Relaxed structures: LaCoIrGe2

One point defect at a time was put into LaCoIrGe2: Co-on-Ge antisite; La-on-Ir antisite; Ge interstitial. The perfect cell has 25 atoms. Its lattice was held, and the atoms relaxed.

LaCoIrGe2 (I-4m2), relaxed in r2SCAN+rVV10:
{"group": "I-4m2", "cell": {"a": 4.098, "c": 10.571}, "sites": [["Co", "2d", 0, 0.5, 0.75], ["Ge", "4e", 0, 0, 0.3704], ["Ir", "2c", 0, 0.5, 0.25], ["La", "2a", 0, 0, 0]]}

A neutral Co-on-Ge antisite in LaCoIrGe2 (I-4m2), 25-atom cell, spin-polarized, relaxed in r2SCAN (doubtful):
25
Lattice="-2.0553 6.1658 5.3135 -6.1658 -2.0553 -5.3135 -6.1658 -2.0553 5.3135" pbc="T T T"
Co -8.218 -2.068 -2.666
Ir -6.166 0 -2.659
La -8.237 0.008 -0.024
La -4.094 -0.008 -0.024
Ge -10.276 2.055 1.258
Ge -10.268 -2.054 1.413
Ge -6.157 -2.038 1.404
Ge -6.175 2.038 1.404
Ge -2.063 2.054 1.413
Co -10.279 0.013 2.647
Ir -8.251 2.027 2.634
Ir -8.206 -2.104 2.689
Co -6.166 0 2.658
Ir -4.126 2.104 2.689
Co -6.131 4.103 2.679
Ge -12.326 0.014 3.893
Ge -8.216 -0.017 3.908
Ge -4.116 0.017 3.908
Ge -8.227 4.097 3.893
Co -4.111 4.111 4.067
La -10.276 2.055 5.334
La -6.154 2.075 5.309
La -2.067 6.146 5.309
Ir -6.136 4.139 7.948
Co -8.256 2.062 7.993

A neutral Co-on-Ge antisite in LaCoIrGe2 (I-4m2), 25-atom cell, spin-polarized, relaxed in PBEsol:
25
Lattice="-2.0393 6.1179 5.2629 -6.1179 -2.0393 -5.2629 -6.1179 -2.0393 5.2629" pbc="T T T"
Co -8.134 -2.046 -2.629
Ir -6.118 0 -2.643
La -8.19 0.028 -0.033
La -4.046 -0.028 -0.033
Ge -10.196 2.039 1.239
Ge -10.191 -2.029 1.368
Ge -6.117 -2.034 1.391
Ge -6.119 2.034 1.391
Ge -2.045 2.029 1.368
Co -10.22 0.007 2.634
Co -6.118 0 2.63
Ir -8.19 2.014 2.626
Co -6.052 4.084 2.639
Ir -8.16 -2.174 2.676
Ir -4.076 2.174 2.676
Ge -12.253 0.004 3.875
Ge -8.163 -0.05 3.855
Ge -4.073 0.05 3.855
Ge -8.14 4.075 3.875
Co -4.079 4.079 4.183
La -6.094 2.08 5.211
La -2.063 6.077 5.211
La -10.196 2.039 5.261
Co -8.223 2.033 7.902
Ir -6.085 4.104 7.889

A neutral Co-on-Ge antisite in LaCoIrGe2 (I-4m2), 25-atom cell, spin-polarized, relaxed in r2SCAN+rVV10 (doubtful):
25
Lattice="-2.0489 6.1466 5.2854 -6.1466 -2.0489 -5.2854 -6.1466 -2.0489 5.2854" pbc="T T T"
Co -8.189 -2.055 -2.65
Ir -6.147 0 -2.647
La -8.211 0.009 -0.012
La -4.082 -0.009 -0.012
Ge -10.244 2.049 1.263
Ge -10.242 -2.046 1.388
Ge -6.139 -2.039 1.387
Ge -6.154 2.039 1.387
Ge -2.051 2.046 1.388
Co -10.251 0.006 2.635
Co -6.147 0 2.638
Ir -8.223 2.022 2.627
Ir -8.189 -2.109 2.671
Ir -4.104 2.109 2.671
Co -6.113 4.091 2.665
Ge -12.286 0.011 3.883
Ge -8.192 -0.024 3.889
Ge -4.101 0.024 3.889
Ge -8.202 4.087 3.883
Co -4.098 4.098 4.054
La -10.244 2.049 5.291
La -6.135 2.072 5.28
La -2.06 6.124 5.28
Ir -6.119 4.124 7.912
Co -8.229 2.056 7.951

A neutral La-on-Ir antisite in LaCoIrGe2 (I-4m2), 25-atom cell, relaxed in r2SCAN:
{"group": "I-4", "cell": {"a": 9.191, "c": 10.627}, "sites": [["Co", "2d", 0, 0.5, 0.75], ["Co", "8g", 0.0971, 0.2, 0.2602], ["Ge", "4e", 0, 0, 0.3701], ["Ge", "8g", 0.098, 0.7108, 0.8586], ["Ge", "8g", 0.107, 0.7177, 0.1014], ["Ir", "8g", 0.1119, 0.1958, 0.7463], ["La", "2a", 0, 0, 0], ["La", "2c", 0, 0.5, 0.25], ["La", "8g", 0.093, 0.7014, 0.5104]]}

A neutral La-on-Ir antisite in LaCoIrGe2 (I-4m2), 25-atom cell, relaxed in PBEsol:
{"group": "I-4", "cell": {"a": 9.12, "c": 10.526}, "sites": [["Co", "2d", 0, 0.5, 0.75], ["Co", "8g", 0.096, 0.2014, 0.2598], ["Ge", "4e", 0, 0, 0.3732], ["Ge", "8g", 0.0969, 0.7114, 0.8597], ["Ge", "8g", 0.1064, 0.7174, 0.1006], ["Ir", "8g", 0.1127, 0.195, 0.7451], ["La", "2a", 0, 0, 0], ["La", "2c", 0, 0.5, 0.25], ["La", "8g", 0.0933, 0.7004, 0.5101]]}

A neutral La-on-Ir antisite in LaCoIrGe2 (I-4m2), 25-atom cell, relaxed in r2SCAN+rVV10:
{"group": "I-4", "cell": {"a": 9.163, "c": 10.571}, "sites": [["Co", "2d", 0, 0.5, 0.75], ["Co", "8g", 0.097, 0.2001, 0.26], ["Ge", "4e", 0, 0, 0.3711], ["Ge", "8g", 0.0978, 0.7107, 0.8592], ["Ge", "8g", 0.1069, 0.7178, 0.1013], ["Ir", "8g", 0.1117, 0.1957, 0.746], ["La", "2a", 0, 0, 0], ["La", "2c", 0, 0.5, 0.25], ["La", "8g", 0.0931, 0.701, 0.5098]]}

A neutral Ge interstitial in LaCoIrGe2 (I-4m2), 25-atom cell, relaxed in r2SCAN:
26
Lattice="-2.0553 6.1658 5.3135 -6.1658 -2.0553 -5.3135 -6.1658 -2.0553 5.3135" pbc="T T T"
Ir -6.087 -0.115 -2.775
Co -8.206 -1.964 -2.608
Ge -6.142 -2.026 -1.369
La -3.99 0.055 -0.141
La -8.219 4.081 -0.01
La -8.412 0.022 0.268
Ge -6.101 -1.453 1.106
Ge -2.06 2.002 1.295
Ge -6.175 2.068 1.331
Ge -10.22 -2.142 1.371
Ge -10.339 2.144 1.477
Ir -8.138 -2.025 2.61
Co -10.318 0.001 2.627
Ir -4.17 1.935 2.598
Co -6.127 4.056 2.641
Ir -8.218 2.112 2.651
Co -6.177 0.087 2.791
Co -2.013 2.947 3.499
Ge -12.306 -0.057 3.915
Ge -8.242 0.046 3.893
Ge -4.129 4.047 3.888
Ge -4.094 -0.003 3.991
La -10.313 2.035 5.236
La -6.154 2.063 5.314
Ge -8.244 2.644 7.54
Ir -6.27 4.159 7.965

A neutral Ge interstitial in LaCoIrGe2 (I-4m2), 25-atom cell, relaxed in PBEsol:
26
Lattice="-2.0393 6.1179 5.2629 -6.1179 -2.0393 -5.2629 -6.1179 -2.0393 5.2629" pbc="T T T"
Ir -6.032 -0.106 -2.761
Co -8.138 -1.925 -2.585
Ge -6.095 -1.999 -1.332
La -3.96 0.06 -0.136
La -8.359 0.022 0.309
Ge -6.058 -1.434 1.1
Ge -10.13 -2.142 1.332
Ge -2.043 2.003 1.25
Ge -6.13 2.052 1.281
Ge -10.263 2.143 1.439
Ir -8.07 -2.024 2.592
Co -10.242 -0.004 2.596
Ir -4.143 1.93 2.567
Ir -8.152 2.11 2.621
Co -6.079 4.021 2.623
Co -6.127 0.098 2.778
Co -1.994 2.871 3.497
Ge -12.21 -0.058 3.892
Ge -8.186 0.049 3.864
Ge -4.099 4.015 3.888
Ge -4.051 0.003 3.97
La -10.234 2.023 5.17
La -2.038 6.096 5.244
La -6.101 2.049 5.253
Ge -8.181 2.576 7.449
Ir -6.225 4.123 7.887

A neutral Ge interstitial in LaCoIrGe2 (I-4m2), 25-atom cell, relaxed in r2SCAN+rVV10:
26
Lattice="-2.0489 6.1466 5.2854 -6.1466 -2.0489 -5.2854 -6.1466 -2.0489 5.2854" pbc="T T T"
Ir -6.067 -0.111 -2.761
Co -8.182 -1.954 -2.597
Ge -6.124 -2.018 -1.358
La -3.98 0.057 -0.139
La -8.194 4.07 -0.012
La -8.383 0.017 0.275
Ge -6.081 -1.455 1.099
Ge -2.054 2.002 1.277
Ge -6.157 2.061 1.314
Ge -10.188 -2.137 1.357
Ge -10.306 2.14 1.456
Ir -8.114 -2.022 2.599
Co -10.286 0.002 2.612
Ir -4.159 1.933 2.583
Ir -8.193 2.107 2.635
Co -6.109 4.043 2.628
Co -6.157 0.087 2.775
Co -2.007 2.928 3.487
Ge -12.267 -0.056 3.902
Ge -8.216 0.047 3.878
Ge -4.118 4.035 3.881
Ge -4.08 -0.002 3.976
La -10.28 2.032 5.207
La -6.133 2.058 5.284
Ge -8.218 2.628 7.502
Ir -6.246 4.145 7.923
